Relaxed structures: CuRhO2

Biaxial strain was applied to CuRhO2 in the (0001) plane. Positive strain is tensile. The atoms and the rest of the lattice relaxed, so that the only stress is the imposed one.

CuRhO2 (R-3m), relaxed in r2SCAN (VASP):
{"group": "R-3m", "cell": {"a": 3.089, "c": 17.068}, "sites": [["Cu", "3a", 0, 0, 0], ["O", "6c", 0, 0, 0.1074], ["Rh", "3b", 0, 0, 0.5]]}

CuRhO2 (R-3m), relaxed in PBEsol (GPAW):
{"group": "R-3m", "cell": {"a": 3.085, "c": 17.052}, "sites": [["Cu", "3a", 0, 0, 0], ["O", "6c", 0, 0, 0.1078], ["Rh", "3b", 0, 0, 0.5]]}

CuRhO2 (R-3m), relaxed in optB88-vdW (CP2K):
{"group": "R-3m", "cell": {"a": 3.123, "c": 17.316}, "sites": [["Cu", "3a", 0, 0, 0], ["O", "6c", 0, 0, 0.1077], ["Rh", "3b", 0, 0, 0.5]]}

CuRhO2 (R-3m), -0.8% biaxial strain in the (0001) plane, relaxed in r2SCAN (VASP):
{"group": "R-3m", "cell": {"a": 3.065, "c": 17.171}, "sites": [["Cu", "3a", 0, 0, 0], ["O", "6c", 0, 0, 0.1069], ["Rh", "3b", 0, 0, 0.5]]}

CuRhO2 (R-3m), -0.8% biaxial strain in the (0001) plane, relaxed in PBEsol (GPAW):
{"group": "R-3m", "cell": {"a": 3.061, "c": 17.165}, "sites": [["Cu", "3a", 0, 0, 0], ["O", "6c", 0, 0, 0.1072], ["Rh", "3b", 0, 0, 0.5]]}

CuRhO2 (R-3m), -0.8% biaxial strain in the (0001) plane, relaxed in optB88-vdW (CP2K):
{"group": "R-3m", "cell": {"a": 3.098, "c": 17.421}, "sites": [["Cu", "3a", 0, 0, 0], ["O", "6c", 0, 0, 0.1072], ["Rh", "3b", 0, 0, 0.5]]}

CuRhO2 (R-3m), +0.8% biaxial strain in the (0001) plane, relaxed in r2SCAN (VASP):
{"group": "R-3m", "cell": {"a": 3.114, "c": 16.968}, "sites": [["Cu", "3a", 0, 0, 0], ["O", "6c", 0, 0, 0.1079], ["Rh", "3b", 0, 0, 0.5]]}

CuRhO2 (R-3m), +0.8% biaxial strain in the (0001) plane, relaxed in PBEsol (GPAW):
{"group": "R-3m", "cell": {"a": 3.11, "c": 16.942}, "sites": [["Cu", "3a", 0, 0, 0], ["O", "6c", 0, 0, 0.1083], ["Rh", "3b", 0, 0, 0.5]]}

CuRhO2 (R-3m), +0.8% biaxial strain in the (0001) plane, relaxed in optB88-vdW (CP2K):
{"group": "R-3m", "cell": {"a": 3.148, "c": 17.213}, "sites": [["Cu", "3a", 0, 0, 0], ["O", "6c", 0, 0, 0.1082], ["Rh", "3b", 0, 0, 0.5]]}

CuRhO2 (R-3m), +1.6% biaxial strain in the (0001) plane, relaxed in r2SCAN (VASP):
{"group": "R-3m", "cell": {"a": 3.139, "c": 16.869}, "sites": [["Cu", "3a", 0, 0, 0], ["O", "6c", 0, 0, 0.1084], ["Rh", "3b", 0, 0, 0.5]]}

CuRhO2 (R-3m), +1.6% biaxial strain in the (0001) plane, relaxed in PBEsol (GPAW):
{"group": "R-3m", "cell": {"a": 3.135, "c": 16.833}, "sites": [["Cu", "3a", 0, 0, 0], ["O", "6c", 0, 0, 0.1089], ["Rh", "3b", 0, 0, 0.5]]}

CuRhO2 (R-3m), +1.6% biaxial strain in the (0001) plane, relaxed in optB88-vdW (CP2K):
{"group": "R-3m", "cell": {"a": 3.173, "c": 17.109}, "sites": [["Cu", "3a", 0, 0, 0], ["O", "6c", 0, 0, 0.1087], ["Rh", "3b", 0, 0, 0.5]]}

CuRhO2 (R-3m), +1.6% biaxial strain in the (0001) plane, other dimensions held, relaxed in r2SCAN (VASP):
{"group": "R-3m", "cell": {"a": 3.139, "c": 17.068}, "sites": [["Cu", "3a", 0, 0, 0], ["O", "6c", 0, 0, 0.1081], ["Rh", "3b", 0, 0, 0.5]]}

CuRhO2 (R-3m), +1.6% biaxial strain in the (0001) plane, other dimensions held, relaxed in PBEsol (GPAW):
{"group": "R-3m", "cell": {"a": 3.135, "c": 17.052}, "sites": [["Cu", "3a", 0, 0, 0], ["O", "6c", 0, 0, 0.1085], ["Rh", "3b", 0, 0, 0.5]]}

CuRhO2 (R-3m), +1.6% biaxial strain in the (0001) plane, other dimensions held, relaxed in optB88-vdW (CP2K):
{"group": "R-3m", "cell": {"a": 3.173, "c": 17.316}, "sites": [["Cu", "3a", 0, 0, 0], ["O", "6c", 0, 0, 0.1084], ["Rh", "3b", 0, 0, 0.5]]}
